Fe9Se10 (P-1)

Fe9Se10 was modelled from Fe9O10 (P-1) by replacing O by Se.

Method
Structure relaxed by r2SCAN in our DFT code. Also run on that structure: the hybrid HSE06 (our DFT code).

Computing times, on virtual CPUs of a shared AMD EPYC server
Method | k-points | One run
r2SCAN (our DFT code) | 6×5×5 | 2.4 min on 12 CPUs
r2SCAN (VASP) | 6×5×5 | not given
MVS (VASP) | 6×5×5 | not given
HSE06 (our DFT code) | 6×5×5 | 8 min on 16 CPUs
One run is the wall time to compute the 19-atom cell from scratch, at fixed geometry with those k-points, plus any analysis of its bands, orbitals and charges, which differs between methods.

An atom moved by 1.5 Å as the cell relaxed, so its bonds may not be those that it was built with. The cell's proportions changed by 74% as it relaxed. r2SCAN tends to overstate a metal's moments. HSE06 tends to make a metal's bands too wide and its moments too large, so a GGA is often nearer to measurement. The density of states is a broadened average over interpolated bands, and can be 20% or more from the value at the Fermi level itself. Bulk Fe9Se10 was computed with parallel spins. At its relaxed geometry under PBEsol, one antiparallel start ends about 20 meV per magnetic atom higher, and no other order was tried. That test may not hold for r2SCAN, which finds much larger moments.

Structure
The crystal is triclinic (P-1). Its primitive cell in extended XYZ format, in Å:
19
Lattice="7.2519 -1.0009 0.5137 -3.5809 6.7938 -1.4205 -0.2915 -3.3472 9.6914" pbc="T T T"
Se -3.297 4.064 5.957
Se 6.677 -1.618 2.827
Se -1.299 0.655 5.956
Se 4.679 1.79 2.829
Se 1.25 1.801 1.065
Se 2.129 0.644 7.72
Se -0.769 4.982 -0.103
Se 4.148 -2.536 8.887
Se 2.531 -0.732 4.689
Se 0.848 3.178 4.095
Fe 0 0 0
Fe -0.309 3.867 2.026
Fe 3.688 -1.421 6.758
Fe -0.867 1.489 3.64
Fe 4.247 0.957 5.144
Fe -0.917 3.072 5.915
Fe 4.297 -0.626 2.87
Fe 2.014 -1.625 8.602
Fe 1.366 4.071 0.183

Properties
Method | Formation energy (eV/atom) | Spin moment per atom (μB) | Volume per atom (Å³) | Density of states within 0.4 eV of E_F (states/eV per atom)
r2SCAN | −0.190 | 1.60 | 21.84 | 0.61
HSE06 | n/a | 1.79 | n/a | 0.24

It has no band gap in r2SCAN, and the states at the Fermi level are mainly Fe d and Se p. It has none in HSE06 either. PBEsol+DMFT in the program w2dynamics has no result, as it moved more charge than its fixed density allows.